Crystal record: Al2B2N3As (Imm2)

The starting structure is that of BN (P6_3/mmc), with 1/4 of the N replaced by As and 1/2 of the B replaced by Al in one ordered arrangement.

Structure relaxed by r2SCAN+rVV10 in the program VASP. Also run on that structure: the hybrid HSE06 (VASP). Relaxed separately: rev-vdW-DF2 (VASP).

Computing times, on virtual CPUs of a shared Intel Xeon server
Method | k-points | One run
r2SCAN+rVV10 (VASP) | 9×9×9 | 4.8 min on 1 CPU
rev-vdW-DF2 (VASP) | 9×9×9 | 2.1 min on 1 CPU
r2SCAN (VASP) | 9×9×9 | 4.8 min on 1 CPU
HSE06 (VASP) | 5×5×5 | 2.5 min on 16 CPUs
HSEsol (VASP) | 5×5×5 | 2.8 min on 16 CPUs
RPA@r2SCAN (VASP) | n/a | 41 min on 16 CPUs
One run is the wall time to compute the 8-atom cell from scratch, at fixed geometry with those k-points, plus any analysis of its bands, orbitals and charges, which differs between methods. The RPA's time for a cell covers about twenty starts of its program, on the primitive cell and several k-meshes, which count as one run.

A machine-learned potential finds that this structure, once disturbed, distorts and gains at least 182 meV per atom.

Property | r2SCAN+rVV10 | HSE06 | rev-vdW-DF2
Band gap (eV) | 1.61 | 2.05 | 1.29
Formation energy (eV/atom) | −0.561 | n/a | −0.477
Volume per atom (Å³) | 12.45 | n/a | 12.23
Harmonic-mean electron mass (m_e) | 0.500 | n/a | 0.471
Harmonic-mean hole mass (m_e) | 0.56 | n/a | 0.50

In r2SCAN+rVV10 the gap is nearly direct; the valence edge is mainly N p and As p; the conduction edge is mainly B p. HLE16 in the program VASP disagrees on the harmonic-mean hole mass, giving 0.75 m_e.

The RPA's numerical error is about 5 meV per atom in a crystal with a clear gap and 15 in one without, or at times three times that, so it doesn't resolve smaller differences. In RPA@r2SCAN (VASP), at the r2SCAN+rVV10 geometry, this crystal's formation energy from the elements is −0.461 eV/atom.

The crystal is orthorhombic (Imm2). Its primitive cell in JSON:
{"lattice_angstrom": [[-3.0205, 0.0, 0.0], [0.0, 0.0, -5.2757], [1.5103, -6.2515, -2.6378]], "species": ["B", "B", "N", "N", "N", "Al", "Al", "As"], "fractional": [[0.5, 0.6917, 0.0], [0.0, 0.0891, 0.0], [0.0, 0.8148, 0.0], [0.2698, 0.9213, 0.5396], [0.7302, 0.4608, 0.4604], [0.746, 0.1106, 0.4919], [0.254, 0.6025, 0.5081], [0.5, 0.3092, 0.0]]}